Computed properties of Pb3Hg3SeS5 (Cm)

Pb3Hg3SeS5 was modelled from Pb3Cd3SeTe5 (Cm; itself made from PbTe by substitution) by replacing Cd by Hg, then replacing Te by S.

Structure relaxed by r2SCAN in the program VASP. Also run on that structure: the hybrid HSE06 (VASP). Relaxed separately: PBEsol (VASP).

Computing times, on virtual CPUs of a shared Intel Xeon server
Method | k-points | One run
r2SCAN (VASP) | 6×3×6 | not given
r2SCAN (GPAW) | 6×3×6 | 35 min on 8 CPUs
PBEsol (VASP) | 6×3×6 | not given
GLLB-SC (GPAW) | 6×3×6 | 3.7 min on 6 CPUs
MS0 (VASP) | 6×3×6 | not given
HSE06 (VASP) | 3×2×3 | not given
MN12-SX (VASP) | 3×2×3 | not given
One run is the wall time to compute the 12-atom cell from scratch, at fixed geometry with those k-points, plus any analysis of its bands, orbitals and charges, which differs between methods.

Spin-orbit coupling is left out of the properties listed below, though the crystal holds Hg and Pb. The formation energy's elemental references include the S8 molecule.

Property | r2SCAN | HSE06 | PBEsol
Band gap (eV) | 1.14 | 1.56 | 0.90
Formation energy (eV/atom) | −0.353 | n/a | −0.270
Volume per atom (Å³) | 27.99 | n/a | 26.75
Harmonic-mean electron mass (m_e) | 0.342 | n/a | 0.374
Harmonic-mean hole mass (m_e) | n/a | n/a | 0.90

In r2SCAN the gap is indirect.

At 0 K, the machine-learned potential PET-OMAD-S finds no imaginary vibration in a supercell of 24 atoms.

data_Pb3Hg3SeS5
_symmetry_space_group_name_H-M 'Cm'
_symmetry_Int_Tables_number 8
_cell_length_a 15.649
_cell_length_b 4.244
_cell_length_c 10.394
_cell_angle_alpha 90
_cell_angle_beta 103.34
_cell_angle_gamma 90
loop_
_atom_site_label
_atom_site_fract_x
_atom_site_fract_y
_atom_site_fract_z
Se1 0.3066 0 0.1707
Hg1 0.7967 0 0.3201
Hg2 0.8591 0 0.9103
Hg3 0.1499 0 0.9877
S1 0.0089 0 0.069
S2 0.9619 0 0.4661
S3 0.359 0 0.7465
S4 0.6795 0 0.4466
S5 0.6915 0 0.8688
Pb1 0.1862 0 0.6195
Pb2 0.4978 0 0.6409
Pb3 0.503 0 0.2537